Relaxed structures: Fe4Co4PtNi

Hydrostatic pressure was applied to Fe4Co4PtNi. The atoms and the lattice relaxed at each pressure.

Fe4Co4PtNi (Amm2), at 5 GPa, spin-polarized, relaxed in PBEsol (VASP):
{"group": "Amm2", "cell": {"a": 3.5, "b": 3.547, "c": 17.675}, "sites": [["Co", "2b", 0.5, 0, 0.0983], ["Co", "2b", 0.5, 0, 0.2998], ["Co", "2b", 0.5, 0, 0.6959], ["Co", "2b", 0.5, 0, 0.9045], ["Fe", "2a", 0, 0, 0.0028], ["Fe", "2a", 0, 0, 0.1962], ["Fe", "2a", 0, 0, 0.404], ["Fe", "2a", 0, 0, 0.597], ["Ni", "2b", 0.5, 0, 0.5015], ["Pt", "2a", 0, 0, 0.8]]}

Fe4Co4PtNi (Amm2), at 10 GPa, spin-polarized, relaxed in PBEsol (VASP):
{"group": "Amm2", "cell": {"a": 3.484, "b": 3.521, "c": 17.49}, "sites": [["Co", "2b", 0.5, 0, 0.0981], ["Co", "2b", 0.5, 0, 0.2998], ["Co", "2b", 0.5, 0, 0.6957], ["Co", "2b", 0.5, 0, 0.9048], ["Fe", "2a", 0, 0, 0.0029], ["Fe", "2a", 0, 0, 0.1957], ["Fe", "2a", 0, 0, 0.4044], ["Fe", "2a", 0, 0, 0.5969], ["Ni", "2b", 0.5, 0, 0.5016], ["Pt", "2a", 0, 0, 0.8001]]}

Fe4Co4PtNi (Amm2), at 15 GPa, spin-polarized, relaxed in PBEsol (VASP):
{"group": "Amm2", "cell": {"a": 3.461, "b": 3.501, "c": 17.338}, "sites": [["Co", "2b", 0.5, 0, 0.0979], ["Co", "2b", 0.5, 0, 0.2998], ["Co", "2b", 0.5, 0, 0.6955], ["Co", "2b", 0.5, 0, 0.905], ["Fe", "2a", 0, 0, 0.003], ["Fe", "2a", 0, 0, 0.1953], ["Fe", "2a", 0, 0, 0.4046], ["Fe", "2a", 0, 0, 0.5969], ["Ni", "2b", 0.5, 0, 0.5017], ["Pt", "2a", 0, 0, 0.8002]]}
